Relaxed structures: In5GaSb6

Hydrostatic pressure was applied to In5GaSb6. The atoms and the lattice relaxed at each pressure.

In5GaSb6 (C2/m), at 0.5 GPa, relaxed in r2SCAN (VASP):
{"group": "C2/m", "cell": {"a": 13.288, "b": 6.054, "c": 8.6, "beta": 108.92}, "sites": [["Ga", "2a", 0, 0, 0], ["In", "2c", 0, 0, 0.5], ["In", "4i", 0.1656, 0.5, 0.8342], ["In", "4i", 0.1707, 0.5, 0.3339], ["Sb", "2b", 0, 0.5, 0], ["Sb", "2d", 0, 0.5, 0.5], ["Sb", "4i", 0.1593, 0, 0.8404], ["Sb", "4i", 0.1629, 0, 0.3215]]}

In5GaSb6 (C2/m), at 0.5 GPa, relaxed in PBE (VASP):
{"group": "C2/m", "cell": {"a": 13.323, "b": 6.102, "c": 8.762, "beta": 109.45}, "sites": [["Ga", "2a", 0, 0, 0], ["In", "2c", 0, 0, 0.5], ["In", "4i", 0.1652, 0.5, 0.8337], ["In", "4i", 0.1715, 0.5, 0.3346], ["Sb", "2b", 0, 0.5, 0], ["Sb", "2d", 0, 0.5, 0.5], ["Sb", "4i", 0.1595, 0, 0.8409], ["Sb", "4i", 0.1622, 0, 0.3202]]}

In5GaSb6 (C2/m), at 1 GPa, relaxed in r2SCAN (VASP):
{"group": "C2/m", "cell": {"a": 13.249, "b": 6.036, "c": 8.577, "beta": 108.92}, "sites": [["Ga", "2a", 0, 0, 0], ["In", "2c", 0, 0, 0.5], ["In", "4i", 0.1655, 0.5, 0.8342], ["In", "4i", 0.1708, 0.5, 0.3341], ["Sb", "2b", 0, 0.5, 0], ["Sb", "2d", 0, 0.5, 0.5], ["Sb", "4i", 0.1594, 0, 0.8403], ["Sb", "4i", 0.1628, 0, 0.3214]]}

In5GaSb6 (C2/m), at 1 GPa, relaxed in PBE (VASP):
{"group": "C2/m", "cell": {"a": 13.279, "b": 6.082, "c": 8.737, "beta": 109.45}, "sites": [["Ga", "2a", 0, 0, 0], ["In", "2c", 0, 0, 0.5], ["In", "4i", 0.1652, 0.5, 0.8337], ["In", "4i", 0.1716, 0.5, 0.3347], ["Sb", "2b", 0, 0.5, 0], ["Sb", "2d", 0, 0.5, 0.5], ["Sb", "4i", 0.1595, 0, 0.8408], ["Sb", "4i", 0.1621, 0, 0.3201]]}

In5GaSb6 (C2/m), at 2 GPa, relaxed in r2SCAN (VASP):
{"group": "C2/m", "cell": {"a": 13.179, "b": 6.002, "c": 8.533, "beta": 108.91}, "sites": [["Ga", "2a", 0, 0, 0], ["In", "2c", 0, 0, 0.5], ["In", "4i", 0.1655, 0.5, 0.8342], ["In", "4i", 0.1709, 0.5, 0.3341], ["Sb", "2b", 0, 0.5, 0], ["Sb", "2d", 0, 0.5, 0.5], ["Sb", "4i", 0.1595, 0, 0.8403], ["Sb", "4i", 0.1629, 0, 0.3215]]}

In5GaSb6 (C2/m), at 2 GPa, relaxed in PBE (VASP):
{"group": "C2/m", "cell": {"a": 13.194, "b": 6.045, "c": 8.691, "beta": 109.46}, "sites": [["Ga", "2a", 0, 0, 0], ["In", "2c", 0, 0, 0.5], ["In", "4i", 0.1653, 0.5, 0.8337], ["In", "4i", 0.1717, 0.5, 0.3349], ["Sb", "2b", 0, 0.5, 0], ["Sb", "2d", 0, 0.5, 0.5], ["Sb", "4i", 0.1596, 0, 0.8408], ["Sb", "4i", 0.162, 0, 0.3201]]}
